Trigonal ZnSc2O from first principles

This crystal was built from MgSc2O (R3m) by replacing Mg by Zn.

How was it computed?
The geometry is from PBEsol (our DFT code, 420 eV cutoff) under symmetry constraints. Values from the machine-learned potential MACE-MPA-0 follow a separate relaxation.

Computing times, on virtual CPUs of a shared AMD EPYC server
Method | k-points | One run
PBEsol (our DFT code) | 12×12×12 | 39 s on 1 CPU
r2SCAN (our DFT code) | 12×12×12 | 48 s on 1 CPU
mBEEF (VASP) | 12×12×12 | not given
HSE06 (our DFT code) | 10×10×10 | 65 s on 6 CPUs
HSE03 (our DFT code) | 10×10×10 | 35 s on 6 CPUs
RPA@r2SCAN (VASP) | n/a | not given
MACE-MPA-0 | n/a | under 1 s on 1 CPU
One run is the wall time to compute the 4-atom cell from scratch, at fixed geometry with those k-points, plus any analysis of its bands, orbitals and charges, which differs between methods. The RPA's time for a cell covers about twenty starts of its program, on the primitive cell and several k-meshes, which count as one run.

The plasma energy is the unscreened one, from the bands' slopes on the Fermi surface, which was sampled on a fine grid of its own, and not on the k-mesh. It is not the plasmon's energy, which is shifted by transitions between bands. Among metals that have been measured, Drude fits to optical data mostly come within 10% of such values for simple and noble metals. They are up to about 40% lower for transition metals and their compounds, and lower still for strongly correlated ones. The mean over directions is a root mean square, and can be far from the value in any one direction: here the values in the basal plane and along c differ by a factor of up to 1.8. The product ρλ of resistivity and mean free path follows from the Fermi surface alone, which was sampled on a fine grid of its own, and not on the k-mesh. It assumes one mean free path λ for all electrons, and gives neither ρ nor λ by itself. The smaller it is, the less resistivity a thin film's or wire's surfaces add. As a guide to real films it is rough: among metals that have been measured, fits to resistivity against thickness match it for some, and are larger for most, at times tenfold. The mean over directions is a harmonic one, and can be far from the value in any one direction: here the values in the basal plane and along c differ by a factor of up to 1.9.

Where are the atoms?
data_ZnSc2O
_symmetry_space_group_name_H-M 'R3m'
_symmetry_Int_Tables_number 160
_cell_length_a 3.155
_cell_length_b 3.155
_cell_length_c 20.924
_cell_angle_alpha 90
_cell_angle_beta 90
_cell_angle_gamma 120
loop_
_atom_site_label
_atom_site_fract_x
_atom_site_fract_y
_atom_site_fract_z
O1 0 0 0.6162
Zn1 0 0 0.447
Sc1 0 0 0.0063
Sc2 0 0 0.2217

What does the calculation predict?
Method | Formation energy (eV/atom) | Volume per atom (Å³) | Drude plasma energy (mean over directions), in eV | Resistivity times mean free path, ρλ (mean over directions), in 10⁻¹⁶ Ω m²
PBEsol | −1.586 | 15.03 | 3.27 | 14.2
MACE-MPA-0 | −1.622 | 15.60 | n/a | n/a

It has no band gap in PBEsol, and the states at the Fermi level are mainly Sc d. It has none in HSE06 or HSE03 either.

What is known of its stability?
At 0 K, PBEsol finds an imaginary vibration in a supercell of 500 atoms, which may only come from too few k-points, though PBEsol in the program VASP finds no imaginary vibration at the zone centre. The RPA's numerical error is about 5 meV per atom in a crystal with a clear gap and 15 in one without, or at times three times that, so it doesn't resolve smaller differences. In RPA@r2SCAN (VASP), at the PBEsol geometry and so with some strain energy, this crystal's formation energy from the elements is −1.567 eV/atom.